Relaxed structures: YS

In YS, a fraction x of the S atoms was replaced by P. Every composition used one cell of 8 atoms with 4 of these sites, and the atoms and the lattice relaxed.

YS (Fm-3m), relaxed in LDA (GPAW):
{"group": "Fm-3m", "cell": {"a": 5.409}, "sites": [["S", "4a", 0, 0, 0], ["Y", "4b", 0, 0, 0.5]]}

Y4PS3 (Pm-3m), relaxed in PBEsol (VASP):
{"group": "Pm-3m", "cell": {"a": 5.495}, "sites": [["P", "1a", 0, 0, 0], ["S", "3c", 0, 0.5, 0.5], ["Y", "1b", 0.5, 0.5, 0.5], ["Y", "3d", 0, 0, 0.5]]}

Y4PS3 (Pm-3m), relaxed in LDA (GPAW):
{"group": "Pm-3m", "cell": {"a": 5.446}, "sites": [["P", "1a", 0, 0, 0], ["S", "3c", 0, 0.5, 0.5], ["Y", "1b", 0.5, 0.5, 0.5], ["Y", "3d", 0, 0, 0.5]]}

Y2PS (P4/mmm), relaxed in PBEsol (VASP):
{"group": "P4/mmm", "cell": {"a": 3.914, "c": 5.524}, "sites": [["P", "1a", 0, 0, 0], ["S", "1d", 0.5, 0.5, 0.5], ["Y", "1b", 0, 0, 0.5], ["Y", "1c", 0.5, 0.5, 0]]}

Y2PS (P4/mmm), relaxed in LDA (GPAW):
{"group": "P4/mmm", "cell": {"a": 3.879, "c": 5.477}, "sites": [["P", "1a", 0, 0, 0], ["S", "1d", 0.5, 0.5, 0.5], ["Y", "1b", 0, 0, 0.5], ["Y", "1c", 0.5, 0.5, 0]]}

Y2PS (P4/mmm), relaxed in revTPSS (VASP):
{"group": "P4/mmm", "cell": {"a": 3.951, "c": 5.576}, "sites": [["P", "1a", 0, 0, 0], ["S", "1d", 0.5, 0.5, 0.5], ["Y", "1b", 0, 0, 0.5], ["Y", "1c", 0.5, 0.5, 0]]}

Y4P3S (Pm-3m), relaxed in PBEsol (VASP):
{"group": "Pm-3m", "cell": {"a": 5.567}, "sites": [["P", "3d", 0, 0, 0.5], ["S", "1b", 0.5, 0.5, 0.5], ["Y", "1a", 0, 0, 0], ["Y", "3c", 0, 0.5, 0.5]]}

Y4P3S (Pm-3m), relaxed in LDA (GPAW):
{"group": "Pm-3m", "cell": {"a": 5.519}, "sites": [["P", "3d", 0, 0, 0.5], ["S", "1b", 0.5, 0.5, 0.5], ["Y", "1a", 0, 0, 0], ["Y", "3c", 0, 0.5, 0.5]]}
